Relaxed structures: Hf2ZrSn2Se10

One point defect at a time was put into Hf2ZrSn2Se10: Se vacancy (site 4 of 5); Se-on-Sn antisite; Zr-on-Sn antisite. The perfect cell has 45 atoms. Its lattice was held, and the atoms relaxed.

Hf2ZrSn2Se10 (P-3m1), relaxed in rVV10:
{"group": "P-3m1", "cell": {"a": 3.852, "c": 30.865}, "sites": [["Hf", "2c", 0, 0, 0.3009], ["Se", "2d", "1/3", "2/3", 0.153], ["Se", "2d", "1/3", "2/3", 0.3515], ["Se", "2d", "1/3", "2/3", 0.5513], ["Se", "2d", "1/3", "2/3", 0.7498], ["Se", "2d", "1/3", "2/3", 0.9529], ["Sn", "2c", 0, 0, 0.1001], ["Zr", "1b", 0, 0, 0.5]]}

A neutral Se vacancy (site 4 of 5) in Hf2ZrSn2Se10 (P-3m1), 45-atom cell, spin-polarized, relaxed in r2SCAN+D3(BJ):
{"group": "P31m", "cell": {"a": 6.562, "c": 31.076}, "sites": [["Hf", "3c", 0, 0.3334, 0.3008], ["Hf", "3c", 0, 0.3338, 0.699], ["Se", "1a", 0, 0, 0.0496], ["Se", "1a", 0, 0, 0.2513], ["Se", "1a", 0, 0, 0.6495], ["Se", "1a", 0, 0, 0.8481], ["Se", "2b", "1/3", "2/3", 0.0496], ["Se", "2b", "1/3", "2/3", 0.2514], ["Se", "2b", "1/3", "2/3", 0.4479], ["Se", "2b", "1/3", "2/3", 0.6491], ["Se", "2b", "1/3", "2/3", 0.8481], ["Se", "3c", 0, 0.6667, 0.1516], ["Se", "3c", 0, 0.6667, 0.9501], ["Se", "3c", 0, 0.6667, 0.7485], ["Se", "3c", 0, 0.6672, 0.3506], ["Se", "3c", 0, 0.701, 0.5498], ["Sn", "3c", 0, "1/3", 0.8992], ["Sn", "3c", 0, 0.3333, 0.1006], ["Zr", "3c", 0, 0.3879, 0.5035]]}

A neutral Se vacancy (site 4 of 5) in Hf2ZrSn2Se10 (P-3m1), 45-atom cell, spin-polarized, relaxed in rVV10:
{"group": "P31m", "cell": {"a": 6.671, "c": 30.865}, "sites": [["Hf", "3c", 0, 0.3335, 0.3007], ["Hf", "3c", 0, 0.334, 0.6992], ["Se", "1a", 0, 0, 0.047], ["Se", "1a", 0, 0, 0.2503], ["Se", "1a", 0, 0, 0.6487], ["Se", "1a", 0, 0, 0.8468], ["Se", "2b", "1/3", "2/3", 0.047], ["Se", "2b", "1/3", "2/3", 0.2503], ["Se", "2b", "1/3", "2/3", 0.4468], ["Se", "2b", "1/3", "2/3", 0.6481], ["Se", "2b", "1/3", "2/3", 0.8468], ["Se", "3c", 0, 0.6667, 0.153], ["Se", "3c", 0, 0.6667, 0.9528], ["Se", "3c", 0, 0.6668, 0.7496], ["Se", "3c", 0, 0.6675, 0.3517], ["Se", "3c", 0, 0.7011, 0.5503], ["Sn", "3c", 0, "1/3", 0.8999], ["Sn", "3c", 0, 0.3333, 0.1], ["Zr", "3c", 0, 0.3883, 0.5029]]}

A neutral Se-on-Sn antisite in Hf2ZrSn2Se10 (P-3m1), 45-atom cell, relaxed in r2SCAN+D3(BJ):
{"group": "P31m", "cell": {"a": 6.562, "c": 31.076}, "sites": [["Hf", "1a", 0, 0, 0.3011], ["Hf", "1a", 0, 0, 0.6992], ["Hf", "2b", "1/3", "2/3", 0.3011], ["Hf", "2b", "1/3", "2/3", 0.6991], ["Se", "1a", 0, 0, 0.8993], ["Se", "3c", 0, 0.3281, 0.95], ["Se", "3c", 0, 0.3328, 0.1512], ["Se", "3c", 0, 0.3333, 0.3507], ["Se", "3c", 0, 0.3333, 0.5506], ["Se", "3c", 0, 0.3337, 0.7488], ["Se", "3c", 0, 0.6659, 0.0492], ["Se", "3c", 0, 0.6666, 0.2515], ["Se", "3c", 0, 0.6667, 0.4498], ["Se", "3c", 0, 0.6669, 0.6496], ["Se", "3c", 0, 0.6713, 0.8486], ["Sn", "1a", 0, 0, 0.1], ["Sn", "2b", "1/3", "2/3", 0.1003], ["Sn", "2b", "1/3", "2/3", 0.8993], ["Zr", "1a", 0, 0, 0.5002], ["Zr", "2b", "1/3", "2/3", 0.5002]]}

A neutral Se-on-Sn antisite in Hf2ZrSn2Se10 (P-3m1), 45-atom cell, relaxed in rVV10:
{"group": "P31m", "cell": {"a": 6.671, "c": 30.865}, "sites": [["Hf", "1a", 0, 0, 0.3006], ["Hf", "1a", 0, 0, 0.6996], ["Hf", "2b", "1/3", "2/3", 0.3007], ["Hf", "2b", "1/3", "2/3", 0.6995], ["Se", "1a", 0, 0, 0.9002], ["Se", "3c", 0, 0.3273, 0.953], ["Se", "3c", 0, 0.3322, 0.1525], ["Se", "3c", 0, 0.3333, 0.3513], ["Se", "3c", 0, 0.3333, 0.5514], ["Se", "3c", 0, 0.3337, 0.7502], ["Se", "3c", 0, 0.665, 0.0464], ["Se", "3c", 0, 0.6666, 0.25], ["Se", "3c", 0, 0.6667, 0.4488], ["Se", "3c", 0, 0.6669, 0.6489], ["Se", "3c", 0, 0.6715, 0.8475], ["Sn", "1a", 0, 0, 0.0991], ["Sn", "2b", "1/3", "2/3", 0.0998], ["Sn", "2b", "1/3", "2/3", 0.9002], ["Zr", "1a", 0, 0, 0.5001], ["Zr", "2b", "1/3", "2/3", 0.5001]]}

A neutral Zr-on-Sn antisite in Hf2ZrSn2Se10 (P-3m1), 45-atom cell, relaxed in r2SCAN+D3(BJ):
{"group": "P31m", "cell": {"a": 6.562, "c": 31.076}, "sites": [["Hf", "1a", 0, 0, 0.3016], ["Hf", "1a", 0, 0, 0.6982], ["Hf", "2b", "1/3", "2/3", 0.3015], ["Hf", "2b", "1/3", "2/3", 0.6983], ["Se", "3c", 0, 0.333, 0.7479], ["Se", "3c", 0, 0.3333, 0.5503], ["Se", "3c", 0, 0.3334, 0.3511], ["Se", "3c", 0, 0.334, 0.1524], ["Se", "3c", 0, 0.3411, 0.95], ["Se", "3c", 0, 0.6664, 0.6487], ["Se", "3c", 0, 0.6667, 0.4495], ["Se", "3c", 0, 0.6667, 0.2519], ["Se", "3c", 0, 0.6677, 0.0503], ["Se", "3c", 0, 0.672, 0.8478], ["Sn", "1a", 0, 0, 0.1016], ["Sn", "2b", "1/3", "2/3", 0.1013], ["Sn", "2b", "1/3", "2/3", 0.8967], ["Zr", "1a", 0, 0, 0.4999], ["Zr", "1a", 0, 0, 0.9037], ["Zr", "2b", "1/3", "2/3", 0.4999]]}

A neutral Zr-on-Sn antisite in Hf2ZrSn2Se10 (P-3m1), 45-atom cell, relaxed in rVV10:
{"group": "P31m", "cell": {"a": 6.671, "c": 30.865}, "sites": [["Hf", "1a", 0, 0, 0.3013], ["Hf", "1a", 0, 0, 0.6987], ["Hf", "2b", "1/3", "2/3", 0.3012], ["Hf", "2b", "1/3", "2/3", 0.6988], ["Se", "3c", 0, 0.3331, 0.7494], ["Se", "3c", 0, 0.3333, 0.5513], ["Se", "3c", 0, 0.3334, 0.3519], ["Se", "3c", 0, 0.3345, 0.1537], ["Se", "3c", 0, 0.3411, 0.9519], ["Se", "3c", 0, 0.6665, 0.6481], ["Se", "3c", 0, 0.6667, 0.4487], ["Se", "3c", 0, 0.6667, 0.2506], ["Se", "3c", 0, 0.6684, 0.0479], ["Se", "3c", 0, 0.682, 0.8464], ["Sn", "1a", 0, 0, 0.1012], ["Sn", "2b", "1/3", "2/3", 0.1006], ["Sn", "2b", "1/3", "2/3", 0.895], ["Zr", "1a", 0, 0, 0.5], ["Zr", "1a", 0, 0, 0.9078], ["Zr", "2b", "1/3", "2/3", 0.5]]}
